Relaxed structures: VPt3Se6Te2

In VPt3Se6Te2, one Pt atom in 9 (next to 6 Te) was replaced by Cr or Bi. All runs used one cell of 36 atoms, in which the atoms and the lattice relaxed.

VPt3Se6Te2 (P-3m1), spin-polarized, relaxed in r2SCAN+rVV10:
{"group": "P-3m1", "cell": {"a": 3.785, "c": 21.212}, "sites": [["Pt", "1a", 0, 0, 0], ["Pt", "2c", 0, 0, 0.2559], ["Se", "2d", "1/3", "2/3", 0.1967], ["Se", "2d", "1/3", "2/3", 0.436], ["Se", "2d", "1/3", "2/3", 0.6835], ["Te", "2d", "1/3", "2/3", 0.9297], ["V", "1b", 0, 0, 0.5]]}

VPt3Se6Te2 (P-3m1), spin-polarized, relaxed in rVV10:
{"group": "P-3m1", "cell": {"a": 3.861, "c": 21.382}, "sites": [["Pt", "1a", 0, 0, 0], ["Pt", "2c", 0, 0, 0.2557], ["Se", "2d", "1/3", "2/3", 0.1954], ["Se", "2d", "1/3", "2/3", 0.4362], ["Se", "2d", "1/3", "2/3", 0.6829], ["Te", "2d", "1/3", "2/3", 0.9287], ["V", "1b", 0, 0, 0.5]]}

Cr substituting for Pt (next to 6 Te) in VPt3Se6Te2 (P-3m1), 1 in 9, spin-polarized, relaxed in r2SCAN+rVV10:
{"group": "P-31m", "cell": {"a": 6.424, "c": 22.811}, "sites": [["Cr", "1a", 0, 0, 0], ["Pt", "2c", "1/3", "2/3", 0], ["Pt", "2e", 0, 0, 0.2663], ["Pt", "4h", "1/3", "2/3", 0.2656], ["Se", "6k", 0, 0.3319, 0.7917], ["Se", "6k", 0, 0.3332, 0.561], ["Se", "6k", 0, 0.3341, 0.3231], ["Te", "6k", 0, 0.3348, 0.0702], ["V", "1b", 0, 0, 0.5], ["V", "2d", "1/3", "2/3", 0.5]]}

Cr substituting for Pt (next to 6 Te) in VPt3Se6Te2 (P-3m1), 1 in 9, spin-polarized, relaxed in rVV10:
{"group": "P-31m", "cell": {"a": 6.603, "c": 22.021}, "sites": [["Cr", "1a", 0, 0, 0], ["Pt", "2c", "1/3", "2/3", 0], ["Pt", "2e", 0, 0, 0.2588], ["Pt", "4h", "1/3", "2/3", 0.2582], ["Se", "6k", 0, 0.3321, 0.8014], ["Se", "6k", 0, 0.3332, 0.563], ["Se", "6k", 0, 0.3338, 0.3189], ["Te", "6k", 0, 0.3295, 0.0719], ["V", "1b", 0, 0, 0.5], ["V", "2d", "1/3", "2/3", 0.5]]}

Bi substituting for Pt (next to 6 Te) in VPt3Se6Te2 (P-3m1), 1 in 9, spin-polarized, relaxed in r2SCAN+rVV10:
{"group": "P-31m", "cell": {"a": 6.435, "c": 23.453}, "sites": [["Bi", "1a", 0, 0, 0], ["Pt", "2c", "1/3", "2/3", 0], ["Pt", "2e", 0, 0, 0.2732], ["Pt", "4h", "1/3", "2/3", 0.2722], ["Se", "6k", 0, 0.331, 0.7835], ["Se", "6k", 0, 0.3332, 0.5592], ["Se", "6k", 0, 0.3346, 0.3279], ["Te", "6k", 0, 0.3721, 0.0759], ["V", "1b", 0, 0, 0.5], ["V", "2d", "1/3", "2/3", 0.5]]}

Bi substituting for Pt (next to 6 Te) in VPt3Se6Te2 (P-3m1), 1 in 9, spin-polarized, relaxed in rVV10:
{"group": "P-31m", "cell": {"a": 6.579, "c": 23.191}, "sites": [["Bi", "1a", 0, 0, 0], ["Pt", "2c", "1/3", "2/3", 0], ["Pt", "2e", 0, 0, 0.2701], ["Pt", "4h", "1/3", "2/3", 0.2687], ["Se", "6k", 0, 0.3302, 0.7885], ["Se", "6k", 0, 0.3332, 0.56], ["Se", "6k", 0, 0.335, 0.3263], ["Te", "6k", 0, 0.371, 0.078], ["V", "1b", 0, 0, 0.5], ["V", "2d", "1/3", "2/3", 0.5]]}
